Relaxed structures: SiO2

In SiO2, one O atom in 32 was replaced by H or F. All runs used one cell of 48 atoms, in which the atoms and the lattice relaxed.

SiO2 (P41212), relaxed in HISS (our DFT code):
{"group": "P4_12_12", "cell": {"a": 5.083, "c": 7.123}, "sites": [["O", "8b", 0.0762, 0.2441, 0.3354], ["Si", "4a", 0.2135, 0.7865, 0.75]]}

SiO2 (P41212), relaxed in PBEsol+D3 (SIESTA):
{"group": "P4_12_12", "cell": {"a": 4.755, "c": 6.411}, "sites": [["O", "8b", 0.1638, 0.2245, 0.2901], ["Si", "4a", 0.1713, 0.8287, 0.75]]}

H substituting for O in SiO2 (P41212), 1 in 32, spin-polarized, relaxed in HSE06 (our DFT code):
48
Lattice="5.0282 -5.1201 7.0889 -5.0202 -5.1034 -7.0831 5.193 5.112 -7.2107" pbc="T T T"
O 0.582 -1.13 -11.597
O -1.08 -2.101 -9.777
Si -1.215 -3.525 -9.049
Si 3.798 1.249 -8.991
Si 3.882 -3.664 -8.819
O -2.711 -3.727 -8.483
O 2.394 1.114 -8.218
O 2.455 -3.665 -8.082
O -0.158 -3.558 -7.838
Si -3.631 -3.992 -7.187
Si 1.221 -3.867 -7.073
Si 1.286 1.078 -7.054
O 1.162 -5.394 -6.562
O 1.417 -0.314 -6.26
O 1.376 -2.882 -5.802
Si 1.122 -1.431 -5.141
O 3.02 -6.13 -4.893
O -2.044 -6.706 -4.769
H 4.457 -1.378 -4.733
O -0.389 -1.325 -4.612
O 0.489 -6.346 -4.178
O 7.304 -1.257 -4.173
O 2.093 -1.221 -3.865
Si 4.183 -6.073 -3.786
Si -1.014 -6.329 -3.594
Si 3.671 -1.086 -3.513
O 4.15 -4.636 -3.062
O -1.374 -4.858 -3.047
O 4.073 0.405 -3.038
O -1.126 -7.381 -2.385
O -1.228 -2.348 -2.305
O 4.073 -2.12 -2.338
Si 3.851 -3.635 -1.837
O 2.324 -3.773 -1.346
O -0.193 -4.258 -0.783
O 4.844 -3.941 -0.611
O -0.15 -8.91 -0.498
Si 1.283 -4.093 -0.162
O 1.599 -0.389 0.436
O 1.775 -5.461 0.54
O 1.215 -2.922 0.938
O 1.827 -8.075 1.063
O 6.527 -2.834 1.073
Si 1.359 -6.615 1.613
Si 1.537 -1.498 1.603
Si 6.551 -1.347 1.678
Si 3.588 -6.3 3.69
O 3.795 -4.885 4.423

H substituting for O in SiO2 (P41212), 1 in 32, spin-polarized, relaxed in PBEsol (our DFT code):
48
Lattice="5.0002 -5.0958 7.0541 -4.9913 -5.0679 -7.0408 5.1435 5.0867 -7.161" pbc="T T T"
O 0.659 -1.039 -11.438
O -1.047 -1.993 -9.621
Si -1.234 -3.456 -8.964
Si 3.728 1.297 -8.948
Si 3.845 -3.623 -8.772
O -2.761 -3.66 -8.455
O 2.256 1.183 -8.285
O 2.367 -3.683 -8.125
O -0.231 -3.568 -7.703
Si -3.633 -3.99 -7.128
Si 1.223 1.04 -7.051
Si 1.2 -3.905 -7.032
O 1.173 -5.453 -6.559
O 1.425 -0.412 -6.367
O 1.432 -2.951 -5.737
Si 1.132 -1.459 -5.168
O 3.087 -6.17 -4.908
O -1.947 -6.691 -4.758
H 4.564 -1.382 -4.663
O -0.403 -1.348 -4.672
O 0.575 -6.301 -4.094
O 7.22 -1.225 -4.105
O 2.086 -1.159 -3.889
Si 4.183 -5.993 -3.733
Si -0.953 -6.262 -3.556
Si 3.66 -1.036 -3.475
O -1.326 -4.759 -3.08
O 4.052 -4.514 -3.085
O 4.056 0.482 -3.049
O -1.093 -7.258 -2.29
O -1.167 -2.263 -2.269
O 3.988 -2.025 -2.225
Si 3.744 -3.573 -1.802
O 2.198 -3.726 -1.345
O -0.307 -4.227 -0.69
O 4.709 -3.941 -0.559
O -0.204 -8.898 -0.429
Si 1.203 -4.085 -0.12
O 1.615 -0.445 0.395
O 1.712 -5.487 0.519
O 1.178 -2.951 1.034
O 1.804 -8.088 1.13
O 6.478 -2.924 1.127
Si 1.297 -6.613 1.643
Si 1.57 -1.502 1.624
Si 6.556 -1.405 1.677
Si 3.591 -6.236 3.638
O 3.86 -4.784 4.299

H substituting for O in SiO2 (P41212), 1 in 32, spin-polarized, relaxed in r2SCAN (our DFT code):
48
Lattice="5.0118 -5.022 6.9104 -4.9847 -5.0306 -6.9362 5.1091 4.9946 -6.9957" pbc="T T T"
O 0.775 -1.186 -11.156
Si -0.712 -0.948 -10.576
O -1.031 -1.978 -9.379
Si -1.305 -3.459 -8.818
Si 3.802 1.291 -8.713
Si 3.764 -3.538 -8.614
O -2.823 -3.61 -8.293
O 2.328 0.972 -8.142
O 2.303 -3.457 -7.944
O -0.293 -3.735 -7.599
Si -3.707 -4.032 -7.013
Si 1.151 -3.897 -6.908
Si 1.264 0.97 -6.933
O 1.292 -0.482 -6.24
O 1.223 -2.992 -5.566
Si 0.936 -1.49 -5.036
O 3.246 -6.155 -4.868
H 4.124 -1.317 -4.759
O -1.781 -6.43 -4.741
O -0.601 -1.329 -4.597
O 0.742 -6.271 -4.053
O 7.046 -1.304 -3.941
O 1.834 -1.163 -3.726
Si -0.775 -6.112 -3.526
Si 3.435 -0.995 -3.492
O 4.187 -4.472 -3.078
O 3.866 0.51 -3.087
O -1.02 -4.597 -3.027
O -1.011 -7.104 -2.28
O 3.92 -1.987 -2.31
O -1.23 -2.145 -2.136
Si 3.8 -3.523 -1.831
O 2.285 -3.792 -1.344
O -0.218 -4.032 -0.575
O 4.798 -3.767 -0.594
O -0.256 -8.86 -0.471
Si 1.319 -4.092 -0.088
O 1.544 -0.539 0.333
O 6.32 -0.417 0.427
O 1.692 -5.559 0.478
O 1.501 -3.03 1.111
O 6.643 -2.943 1.085
O 1.714 -8.126 1.159
Si 1.234 -6.634 1.62
Si 1.708 -1.516 1.611
Si 6.713 -1.426 1.62
Si 3.453 -6.116 3.593
O 3.665 -4.628 4.166
